Trigonal In4PAs2Sb from first principles

In4PAs2Sb was modelled from Al4PAs2Sb (R3m; itself made from AlAs by substitution) by replacing Al by In.

We optimised the atoms and lattice with plane-wave PBEsol in VASP, keeping the symmetry. For comparison we relaxed it with the machine-learned potential SevenNet-l3i5.

Computing times, on virtual CPUs of a shared server
Method | k-points | One run
PBEsol (VASP) | 10×10×10 | 4 min on 4 CPUs
SevenNet-l3i5 | n/a | under 1 s on 1 CPU
One run is the wall time to compute the 8-atom cell from scratch, at fixed geometry with those k-points, plus any analysis of its bands, orbitals and charges, which differs between methods.

The formation energy's elemental references include orthorhombic P.

The crystal is trigonal, R3m (No. 160, hexagonal axes), with a = 4.343 Å, c = 42.691 Å. Its sites are In 3a (0, 0, 0.9965), 3a (0, 0, 0.7553), 3a (0, 0, 0.4996), 3a (0, 0, 0.2482); P 3a (0, 0, 0.4397); As 3a (0, 0, 0.1864), 3a (0, 0, 0.9350); Sb 3a (0, 0, 0.6893).

At 0 K, SevenNet-l3i5 finds no imaginary vibration in a supercell of 32 atoms.

Formation energy (eV/atom): PBEsol gives −0.138, SevenNet-l3i5 gives −0.181
Volume per atom (Å³): PBEsol gives 29.05, SevenNet-l3i5 gives 30.57
Bulk modulus (GPa): SevenNet-l3i5 gives 44

It has no band gap in PBEsol.